Computed properties of MgCdZn2O4 (P3m1)

The starting structure is that of CdZn3O4 (P3m1), with 1/3 of the Zn replaced by Mg in one ordered arrangement.

PBEsol: plane-wave DFT (Quantum ESPRESSO), gave the structure
HSE06@PBE: hybrid DFT (GPAW), at the PBEsol geometry
MACE-MPA-0: machine-learned potential, relaxed for itself

Computing times, on virtual CPUs of a shared server
Method | k-points | One run
PBEsol (Quantum ESPRESSO) | 9×9×3 | 2.2 min on 4 CPUs
HSE06@PBE (GPAW) | 5×5×2 | not given
MACE-MPA-0 | n/a | under 1 s on 1 CPU
One run is the wall time to compute the 8-atom cell from scratch, at fixed geometry with those k-points, plus any analysis of its bands, orbitals and charges, which differs between methods.

data_MgCdZn2O4
_symmetry_space_group_name_H-M 'P3m1'
_symmetry_Int_Tables_number 156
_cell_length_a 3.311
_cell_length_b 3.311
_cell_length_c 10.822
_cell_angle_alpha 90
_cell_angle_beta 90
_cell_angle_gamma 120
loop_
_atom_site_label
_atom_site_fract_x
_atom_site_fract_y
_atom_site_fract_z
O1 0 0 0.9598
O2 0 0 0.4321
O3 0.3333 0.6667 0.6657
O4 0.3333 0.6667 0.1962
Mg1 0.3333 0.6667 0.4845
Zn1 0 0 0.2512
Zn2 0.3333 0.6667 0.0143
Cd1 0 0 0.7561

Mg has 4 O at 1.96 to 1.99 Å; Zn has 4 O at 1.96 to 2.00 Å; Cd has 4 O at 2.15 to 2.20 Å.

Property | Method and value
Band gap (eV) | PBEsol gives 0.54, HSE06@PBE gives 1.97
Formation energy (eV/atom) | PBEsol gives −1.628, MACE-MPA-0 gives −1.738
Volume per atom (Å³) | PBEsol gives 12.84, MACE-MPA-0 gives 13.41
Bulk modulus (GPa) | MACE-MPA-0 gives 110
Highest TO phonon at Γ (cm⁻¹) | MACE-MPA-0 gives 560

In PBEsol the gap is direct; the valence edge is mainly O p.

At 0 K, PBEsol in the program GPAW finds no imaginary vibration at the zone centre.